Trigonal BaOsGeO6 from first principles

BaOsGeO6 was modelled from BaRuGeO6 (P312) by replacing Ru by Os, then rearranging the Ge and Os atoms into a pattern of space group P-31m.

We optimised the atoms and lattice with plane-wave r2SCAN in VASP, keeping the symmetry. For comparison we relaxed it with the machine-learned potential MACE-MPA-0.

Computing times, on virtual CPUs of a shared AMD EPYC server
Method | k-points | One run
r2SCAN (VASP) | 7×7×3 | not given
r2SCAN (GPAW) | 7×7×3 | 40 min on 8 CPUs
TM (VASP) | 7×7×3 | not given
HSE06 (VASP) | 4×4×2 | not given
MACE-MPA-0 | n/a | under 1 s on 1 CPU
One run is the wall time to compute the 18-atom cell from scratch, at fixed geometry with those k-points, plus any analysis of its bands, orbitals and charges, which differs between methods.

A machine-learned potential finds that this structure, once disturbed, distorts and gains at least 9 meV per atom. The density of states is a broadened average over interpolated bands, and can be 20% or more from the value at the Fermi level itself.

The crystal is trigonal, P-31m (No. 162), with a = 5.218 Å, c = 11.355 Å. Its sites are O 6k (0, 0.5968, 0.0947), 6k (0, 0.3845, 0.4089); Ge 2c (1/3, 2/3, 0); Os 2d (1/3, 2/3, 1/2); Ba 2e (0, 0, 0.2176).

Formation energy (eV/atom): r2SCAN gives −1.710, MACE-MPA-0 gives −1.751
Volume per atom (Å³): r2SCAN gives 14.88, MACE-MPA-0 gives 15.40
Bulk modulus (GPa): MACE-MPA-0 gives 54
Density of states within 0.4 eV of E_F (states/eV per atom): r2SCAN gives 0.79

It has no band gap in r2SCAN, and the states at the Fermi level are mainly O p and Os d.

At 0 K, MACE-MPA-0 finds no imaginary vibration in a supercell of 72 atoms. In r2SCAN another ordering, of space group P-31c, lies 146 meV/atom lower.